Monoclinic VW2S6 from first principles

VW2S6 was modelled from TaW2S6 (Cm; itself made from WS2 by substitution) by replacing Ta by V.

The geometry is from r2SCAN+D3(BJ) (VASP, 500 eV cutoff) under symmetry constraints.

Computing times, on virtual CPUs of a shared AMD EPYC server
Method | k-points | One run
r2SCAN+D3(BJ) (VASP) | 9×9×9 | not given
r2SCAN+D3(BJ) (GPAW) | 9×9×9 | 26 min on 8 CPUs
PBEsol+DMFT (w2dynamics) | 12×12×12 | not given
One run is the wall time to compute the 9-atom cell from scratch, at fixed geometry with those k-points, plus any analysis of its bands, orbitals and charges, which differs between methods. DMFT's k-points and times are for primitive cells, which can have fewer atoms, and one run covers its bands and all the iterations of its loop.

The formation energy's elemental references include the S8 molecule. The density of states is a broadened average over interpolated bands, and can be 20% or more from the value at the Fermi level itself. A review of the runs doubts the density of states, as the average over energy may be far from the value at the Fermi level itself, and can even change the other way.

Property | r2SCAN+D3(BJ)
Formation energy (eV/atom) | −1.003
Volume per atom (Å³) | 17.51
Density of states at E_F (states/eV per atom) | 0.34

It has no band gap in r2SCAN+D3(BJ), and the states at the Fermi level are mainly V d and W d. Dynamical mean-field theory (PBEsol+DMFT in w2dynamics; U = 4.9 eV and J = 0.64 eV on V d; a static U of 3 eV on S p) describes the paramagnet at 600 K. Such results depend on U and J, and some true Mott insulators stay metals. The paramagnet is a Fermi liquid. It has a mass enhancement of 1.2 and no large unscreened d moment.

The crystal is monoclinic (Cm). Its primitive cell in POSCAR format:
VW2S6
1.0
-3.1721 0 0
1.5861 -3.0646 5.2513
1.5861 6.4168 5.2143
S V W
6 1 2
Direct
0.2275 0.2612 0.1938
0.9983 0.7434 0.2531
0.8907 0.2503 0.531
0.6707 0.7547 0.5866
0.5541 0.2524 0.8559
0.3315 0.7506 0.9124
0.3325 0.0017 0.6633
0.6679 0.0025 0.3334
0.0017 0.0014 0.0019